Relaxed structures: Zn4S3Te

Biaxial strain was applied to Zn4S3Te in the (001) plane. Positive strain is tensile. Indices refer to the conventional cell of the ordered crystal (Cm). On the hexagonal axes of the simpler crystal in which S and Te aren't told apart, (001) is of the type {10-11}. The atoms and the rest of the lattice relaxed, so that the only stress is the imposed one.

Zn4S3Te (Cm), relaxed in r2SCAN (VASP):
{"group": "Cm", "cell": {"a": 14.602, "b": 3.944, "c": 6.799, "beta": 117.71}, "sites": [["S", "2a", 0.1876, 0.5, 0.3527], ["S", "2a", 0.4319, 0, 0.7644], ["S", "2a", 0.4447, 0.5, 0.2752], ["Te", "2a", 0.1863, 0, 0.8574], ["Zn", "2a", 0.0017, 0.5, 0.1634], ["Zn", "2a", 0.2503, 0, 0.5642], ["Zn", "2a", 0.2648, 0.5, 0.1201], ["Zn", "2a", 0.4866, 0.5, 0.6566]]}

Zn4S3Te (Cm), -1% biaxial strain in the (001) plane, relaxed in r2SCAN (VASP):
{"group": "Cm", "cell": {"a": 14.456, "b": 3.905, "c": 6.824, "beta": 117.13}, "sites": [["S", "2a", 0.1875, 0.5, 0.3517], ["S", "2a", 0.4317, 0, 0.7661], ["S", "2a", 0.4453, 0.5, 0.2777], ["Te", "2a", 0.1863, 0, 0.8571], ["Zn", "2a", 0.0015, 0.5, 0.1618], ["Zn", "2a", 0.2499, 0, 0.5635], ["Zn", "2a", 0.2653, 0.5, 0.1198], ["Zn", "2a", 0.4866, 0.5, 0.6563]]}

Zn4S3Te (Cm), -1% biaxial strain in the (001) plane, relaxed in PBEsol (VASP):
{"group": "Cm", "cell": {"a": 14.377, "b": 3.879, "c": 6.787, "beta": 117.15}, "sites": [["S", "2a", 0.0543, 0, 0.7217], ["S", "2a", 0.0683, 0.5, 0.2332], ["S", "2a", 0.3128, 0, 0.6489], ["Te", "2a", 0.3138, 0.5, 0.1435], ["Zn", "2a", 0.0138, 0, 0.3437], ["Zn", "2a", 0.2343, 0, 0.8795], ["Zn", "2a", 0.25, 0.5, 0.4371], ["Zn", "2a", 0.4987, 0, 0.8383]]}

Zn4S3Te (Cm), -1% biaxial strain in the (001) plane, relaxed in PBE (CP2K):
{"group": "Cm", "cell": {"a": 14.643, "b": 3.949, "c": 6.925, "beta": 117.24}, "sites": [["S", "2a", 0.055, 0, 0.7215], ["S", "2a", 0.0677, 0.5, 0.2329], ["S", "2a", 0.3127, 0, 0.6488], ["Te", "2a", 0.3132, 0.5, 0.1445], ["Zn", "2a", 0.0135, 0, 0.343], ["Zn", "2a", 0.2355, 0, 0.8797], ["Zn", "2a", 0.2492, 0.5, 0.4378], ["Zn", "2a", 0.4992, 0, 0.8378]]}

Zn4S3Te (Cm), -2% biaxial strain in the (001) plane, relaxed in r2SCAN (VASP):
{"group": "Cm", "cell": {"a": 14.31, "b": 3.866, "c": 6.85, "beta": 116.55}, "sites": [["S", "2a", 0.1875, 0.5, 0.3511], ["S", "2a", 0.4316, 0, 0.768], ["S", "2a", 0.4456, 0.5, 0.2799], ["Te", "2a", 0.1863, 0, 0.8566], ["Zn", "2a", 0.0014, 0.5, 0.1605], ["Zn", "2a", 0.2498, 0, 0.5631], ["Zn", "2a", 0.2653, 0.5, 0.1194], ["Zn", "2a", 0.4864, 0.5, 0.6554]]}

Zn4S3Te (Cm), -2% biaxial strain in the (001) plane, relaxed in PBEsol (VASP):
{"group": "Cm", "cell": {"a": 14.232, "b": 3.839, "c": 6.813, "beta": 116.55}, "sites": [["S", "2a", 0.0539, 0, 0.7195], ["S", "2a", 0.0685, 0.5, 0.2315], ["S", "2a", 0.3128, 0, 0.6494], ["Te", "2a", 0.3138, 0.5, 0.1436], ["Zn", "2a", 0.0139, 0, 0.3449], ["Zn", "2a", 0.2341, 0, 0.8795], ["Zn", "2a", 0.2503, 0.5, 0.4374], ["Zn", "2a", 0.4988, 0, 0.8402]]}

Zn4S3Te (Cm), -2% biaxial strain in the (001) plane, relaxed in PBE (CP2K):
{"group": "Cm", "cell": {"a": 14.495, "b": 3.909, "c": 6.951, "beta": 116.68}, "sites": [["S", "2a", 0.0547, 0, 0.7198], ["S", "2a", 0.0678, 0.5, 0.2313], ["S", "2a", 0.3127, 0, 0.6493], ["Te", "2a", 0.3131, 0.5, 0.1449], ["Zn", "2a", 0.0136, 0, 0.3442], ["Zn", "2a", 0.2354, 0, 0.88], ["Zn", "2a", 0.2493, 0.5, 0.4379], ["Zn", "2a", 0.4993, 0, 0.8386]]}

Zn4S3Te (Cm), -3% biaxial strain in the (001) plane, relaxed in r2SCAN (VASP):
{"group": "Cm", "cell": {"a": 14.164, "b": 3.826, "c": 6.877, "beta": 115.96}, "sites": [["S", "2a", 0.1874, 0.5, 0.3505], ["S", "2a", 0.4316, 0, 0.7702], ["S", "2a", 0.4458, 0.5, 0.2822], ["Te", "2a", 0.1865, 0, 0.8559], ["Zn", "2a", 0.0012, 0.5, 0.1596], ["Zn", "2a", 0.2499, 0, 0.5623], ["Zn", "2a", 0.2653, 0.5, 0.1187], ["Zn", "2a", 0.4864, 0.5, 0.6546]]}

Zn4S3Te (Cm), -3% biaxial strain in the (001) plane, relaxed in PBEsol (VASP):
{"group": "Cm", "cell": {"a": 14.087, "b": 3.8, "c": 6.841, "beta": 115.95}, "sites": [["S", "2a", 0.0535, 0, 0.7171], ["S", "2a", 0.0687, 0.5, 0.2297], ["S", "2a", 0.313, 0, 0.6501], ["Te", "2a", 0.3136, 0.5, 0.1437], ["Zn", "2a", 0.0139, 0, 0.3456], ["Zn", "2a", 0.2339, 0, 0.8798], ["Zn", "2a", 0.2505, 0.5, 0.4379], ["Zn", "2a", 0.499, 0, 0.842]]}

Zn4S3Te (Cm), -3% biaxial strain in the (001) plane, relaxed in PBE (CP2K):
{"group": "Cm", "cell": {"a": 14.347, "b": 3.869, "c": 6.978, "beta": 116.08}, "sites": [["S", "2a", 0.0548, 0, 0.7187], ["S", "2a", 0.0675, 0.5, 0.23], ["S", "2a", 0.313, 0, 0.6488], ["Te", "2a", 0.3129, 0.5, 0.1445], ["Zn", "2a", 0.0134, 0, 0.3468], ["Zn", "2a", 0.2357, 0, 0.8794], ["Zn", "2a", 0.2489, 0.5, 0.4372], ["Zn", "2a", 0.4997, 0, 0.8405]]}

Zn4S3Te (Cm), -3% biaxial strain in the (001) plane, other dimensions held, relaxed in r2SCAN (VASP):
{"group": "Cm", "cell": {"a": 14.164, "b": 3.826, "c": 6.756, "beta": 116.99}, "sites": [["S", "2a", 0.1872, 0.5, 0.351], ["S", "2a", 0.4315, 0, 0.7676], ["S", "2a", 0.4466, 0.5, 0.2798], ["Te", "2a", 0.1862, 0, 0.857], ["Zn", "2a", 0.0012, 0.5, 0.1591], ["Zn", "2a", 0.2494, 0, 0.5631], ["Zn", "2a", 0.2662, 0.5, 0.1215], ["Zn", "2a", 0.4857, 0.5, 0.6549]]}

Zn4S3Te (Cm), -3% biaxial strain in the (001) plane, other dimensions held, relaxed in PBEsol (VASP):
{"group": "Cm", "cell": {"a": 14.087, "b": 3.8, "c": 6.716, "beta": 117.03}, "sites": [["S", "2a", 0.0524, 0, 0.7188], ["S", "2a", 0.069, 0.5, 0.2321], ["S", "2a", 0.3132, 0, 0.6504], ["Te", "2a", 0.3139, 0.5, 0.1432], ["Zn", "2a", 0.0146, 0, 0.3444], ["Zn", "2a", 0.2328, 0, 0.8774], ["Zn", "2a", 0.2512, 0.5, 0.4384], ["Zn", "2a", 0.499, 0, 0.8412]]}
